Magnetic moments of EuMoB2 (Imma)

The starting structure is that of ErWC2 (Pnma), with Er replaced by Eu, C replaced by B, and W replaced by Mo.

Method
VASP relaxed the atoms and the lattice in PBE+U, with PBE PAW potentials (B, Mo_pv, Eu), a 520 eV cutoff, Gaussian smearing of 0.1 eV, U = 6 eV on Eu f and 5×6×3 k-points along the computed cell's own vectors. The spins are collinear and spin–orbit coupling is left out, so no moment has an orbital part. An atom's moment is the part within a sphere round it, so the atoms' moments needn't add up to the cell's. In a test, a search of spin orders like the one below ended with antiparallel spins for three in four known antiferromagnets, and with parallel ones for seven in eight ferromagnets.

Computing times, on virtual CPUs of a shared Intel Xeon server
Method | k-points | Work | Runs | Total CPU time
PBE+U (VASP) | 5×6×3 | 1 cell of 16 atoms, relaxed | 5 | 7.7 h
A total includes any relaxation, mostly from another method's geometry, and further runs for band edges, spin states, other properties or references, whose cells and meshes can differ.

The atoms moved far, or the cell changed much in shape, as it relaxed. So its bonds may not be those of the starting structure. The PBE+U formation energy is against the pure elements, each relaxed by the same method, and has no fitted corrections. In a test on known compounds, such values lay typically 0.05 eV per atom from measured enthalpies, and over 0.18 in one case of ten.

Structure
The crystal is orthorhombic (Imma). Its 16-atom cell in POSCAR format:
EuMoB2
1.0
5.6897 0 0
0 4.3367 0
0 0 10.7532
B Mo Eu
8 4 4
Direct
0.75 0.25 0.75
0.25 0.25 0.75
0.25 0.75 0.25
0.75 0.75 0.25
0 0.25 0.3981
0.5 0.25 0.1019
0 0.75 0.6019
0.5 0.75 0.8981
0 0.25 0.6028
0.5 0.25 0.8972
0 0.75 0.3972
0.5 0.75 0.1028
0.5 0.25 0.3629
0 0.25 0.1371
0.5 0.75 0.6371
0 0.75 0.8629

Spin moments in μB, in the same order of atoms:
PBE+U: 0.00 0.00 0.00 0.00 −0.01 −0.01 −0.01 −0.01 −0.09 −0.09 −0.09 −0.09 6.68 6.68 6.68 6.68

Results
Net spin moment of the 16-atom cell: PBE+U gives 27.96 μB
Formation energy: PBE+U gives 0.073 eV/atom
Volume: PBE+U gives 16.58 Å³ per atom

In PBE+U the state given has parallel spins, and no gap or one of under 0.1 eV. Its spins started with sizes of 7 μB on Eu. The crystal was first relaxed from a start with parallel spins, and two other patterns of signs were then tried at that geometry. The first state is the one given. The nearest other had antiparallel spins that cancel, and lay 2 meV per atom of Eu above it. So small a difference leaves the true order open. The relaxation kept the symmetry of the atoms and their starting spins. Any distortions of under 0.02 Å were then averaged out. The crystal started in the space group Pnma and ended in Imma.

As the formation energy is positive, the crystal is unstable against its elements in this method.